Relaxed structures: AlNbO4

Hydrostatic pressure was applied to AlNbO4. The atoms and the lattice relaxed at each pressure.

AlNbO4 (F-43m), relaxed in LDA (our DFT code):
{"group": "F-43m", "cell": {"a": 8.226}, "sites": [["Al", "4d", 0.25, 0.25, 0.75], ["Nb", "4a", 0, 0, 0], ["O", "16e", 0.1281, 0.1281, 0.8719]]}

AlNbO4 (F-43m), at 2 GPa, relaxed in r2SCAN (our DFT code):
{"group": "F-43m", "cell": {"a": 8.22}, "sites": [["Al", "4d", 0.25, 0.25, 0.75], ["Nb", "4a", 0, 0, 0], ["O", "16e", 0.1283, 0.1283, 0.8717]]}

AlNbO4 (F-43m), at 2 GPa, relaxed in PBEsol (VASP):
{"group": "F-43m", "cell": {"a": 8.227}, "sites": [["Al", "4d", 0.25, 0.25, 0.75], ["Nb", "4a", 0, 0, 0], ["O", "16e", 0.128, 0.128, 0.872]]}

AlNbO4 (F-43m), at 4 GPa, relaxed in r2SCAN (our DFT code):
{"group": "F-43m", "cell": {"a": 8.171}, "sites": [["Al", "4d", 0.25, 0.25, 0.75], ["Nb", "4a", 0, 0, 0], ["O", "16e", 0.1285, 0.1285, 0.8715]]}

AlNbO4 (F-43m), at 4 GPa, relaxed in PBEsol (VASP):
{"group": "F-43m", "cell": {"a": 8.177}, "sites": [["Al", "4d", 0.25, 0.25, 0.75], ["Nb", "4a", 0, 0, 0], ["O", "16e", 0.1283, 0.1283, 0.8717]]}

AlNbO4 (F-43m), at 6 GPa, relaxed in r2SCAN (our DFT code):
{"group": "F-43m", "cell": {"a": 8.126}, "sites": [["Al", "4d", 0.25, 0.25, 0.75], ["Nb", "4a", 0, 0, 0], ["O", "16e", 0.1287, 0.1287, 0.8713]]}

AlNbO4 (F-43m), at 6 GPa, relaxed in PBEsol (VASP):
{"group": "F-43m", "cell": {"a": 8.13}, "sites": [["Al", "4d", 0.25, 0.25, 0.75], ["Nb", "4a", 0, 0, 0], ["O", "16e", 0.1284, 0.1284, 0.8716]]}

AlNbO4 (F-43m), at 8 GPa, relaxed in r2SCAN (our DFT code):
{"group": "F-43m", "cell": {"a": 8.083}, "sites": [["Al", "4d", 0.25, 0.25, 0.75], ["Nb", "4a", 0, 0, 0], ["O", "16e", 0.1289, 0.1289, 0.8711]]}

AlNbO4 (F-43m), at 8 GPa, relaxed in PBEsol (VASP):
{"group": "F-43m", "cell": {"a": 8.087}, "sites": [["Al", "4d", 0.25, 0.25, 0.75], ["Nb", "4a", 0, 0, 0], ["O", "16e", 0.1286, 0.1286, 0.8714]]}

AlNbO4 (F-43m), at 8 GPa, relaxed in LDA (our DFT code):
{"group": "F-43m", "cell": {"a": 8.039}, "sites": [["Al", "4d", 0.25, 0.25, 0.75], ["Nb", "4a", 0, 0, 0], ["O", "16e", 0.1288, 0.1288, 0.8712]]}

AlNbO4 (F-43m), at 8 GPa, relaxed in r2SCAN+D3(BJ)-ATM (our DFT code):
{"group": "F-43m", "cell": {"a": 8.076}, "sites": [["Al", "4d", 0.25, 0.25, 0.75], ["Nb", "4a", 0, 0, 0], ["O", "16e", 0.1289, 0.1289, 0.8711]]}
